Magnetic moments of TbCo2Ga3 (Cmcm)

The starting structure is that of EuCo2Ga3 (Cmcm), with Eu replaced by Tb.

Method
VASP relaxed the atoms and the lattice in PBE, with PBE PAW potentials (Co, Ga_d, Tb_3), a 520 eV cutoff, Gaussian smearing of 0.1 eV and 5×5×5 k-points along the computed cell's own vectors. The spins are collinear and spin–orbit coupling is left out, so no moment has an orbital part. An atom's moment is the part within a sphere round it, so the atoms' moments needn't add up to the cell's.

Computing times, on virtual CPUs of a shared server
Method | k-points | Work | Runs | Total CPU time
PBE (VASP) | 5×5×5 | 1 cell of 12 atoms, relaxed | 6 | 3.6 h
A total includes any relaxation, mostly from another method's geometry, and further runs for band edges, spin states, other properties or references, whose cells and meshes can differ.

The 4f electrons of Tb are frozen in the core, as in Tb³⁺, so no computed moment includes theirs. By Hund's rules the free ion has 9 μB, from spin and orbit together, and a crystal's field can lower that. The PBE formation energy is against the pure elements, each relaxed by the same method, and has no fitted corrections. In a test on known compounds, such values lay typically 0.05 eV per atom from measured enthalpies, and over 0.18 in one case of ten. It doesn't show whether the crystal is stable against other compounds.

Structure
The crystal is orthorhombic (Cmcm). Its 12-atom cell in JSON:
{"lattice_angstrom": [[4.6203, -3.8783, 0.0], [4.6203, 3.8783, 0.0], [0.0, 0.0, 5.3373]], "species": ["Co", "Co", "Co", "Co", "Ga", "Ga", "Ga", "Ga", "Ga", "Ga", "Tb", "Tb"], "fractional": [[0.7816, 0.7816, 0.0], [0.2184, 0.2184, 0.5], [0.2184, 0.2184, 0.0], [0.7816, 0.7816, 0.5], [0.1008, 0.5421, 0.25], [0.8992, 0.4579, 0.75], [0.9739, 0.0261, 0.75], [0.0261, 0.9739, 0.25], [0.5421, 0.1008, 0.75], [0.4579, 0.8992, 0.25], [0.643, 0.357, 0.25], [0.357, 0.643, 0.75]]}

Spin moments in μB, without the 4f electrons of Tb, in the same order of atoms:
PBE: 0.00 0.00 0.00 0.00 0.00 0.00 0.00 0.00 0.00 0.00 0.00 0.00

Results
Property | Method and value
Net spin moment of the 12-atom cell, without the 4f electrons of Tb | PBE gives 0.00 μB
Formation energy | PBE gives −0.454 eV/atom
Volume | PBE gives 15.94 Å³ per atom

In PBE the state given has no atom with a moment of 0.1 μB or more, and no gap or one of under 0.1 eV. Its spins started with sizes of 2.5 μB on Co. The crystal was first relaxed from a start with parallel spins, and two other patterns of signs were then tried at that geometry. Both ended with much the same moments as the first. An order that wasn't tried may lie lower. The relaxation kept the symmetry of the atoms and their starting spins. Any distortions of under 0.02 Å were then averaged out.